Ag3AuS6 (P1)

This crystal was modelled from Ag2O3 (Fdd2) by replacing 25% of the Ag by Au in an ordered pattern, then replacing O by S.

Method
r2SCAN: meta-GGA DFT (VASP), gave the structure
PBEsol: plane-wave DFT (VASP), relaxed for itself

Computing times, on virtual CPUs of a shared Intel Xeon server
Method | k-points | One run
r2SCAN (VASP) | 8×5×4 | 4.3 min on 4 CPUs
PBEsol (VASP) | 8×5×4 | 3.4 min on 2 CPUs
TM (VASP) | 8×5×4 | 6.6 min on 2 CPUs
One run is the wall time to compute the 10-atom cell from scratch, at fixed geometry with those k-points, plus any analysis of its bands, orbitals and charges, which differs between methods.

The cell's proportions changed by 28% as it relaxed. The formation energy's elemental references include the S8 molecule.

Structure
Triclinic, P1 (No. 1), with a = 5.062 Å, b = 6.276 Å, c = 7.576 Å, α = 81.8°, β = 70.8°, γ = 66.7°
S (0.097, 0.999, 0.987), (0.832, 0.499, 0.499), (0.776, 0.997, 0.667), (0.453, 0.007, 0.330), (0.532, 0.499, 0.170), (0.198, 0.494, 0.836)
Au (0.669, 0.239, 0.412)
Ag (0.322, 0.770, 0.596), (0.666, 0.264, 0.906), (0.848, 0.731, 0.097)

Ag has 4 S at 2.37 to 2.46 Å; Au has 4 S at 2.35 to 2.38 Å.

Properties
Method | Formation energy (eV/atom) | Volume per atom (Å³)
r2SCAN | 0.143 | 20.87
PBEsol | 0.151 | 19.92

It has no band gap in r2SCAN. The machine-learned potential MACE-MPA-0 has no result, as its cell changes shape by over a third as it relaxes.

Stability
In r2SCAN it is unstable against its elements.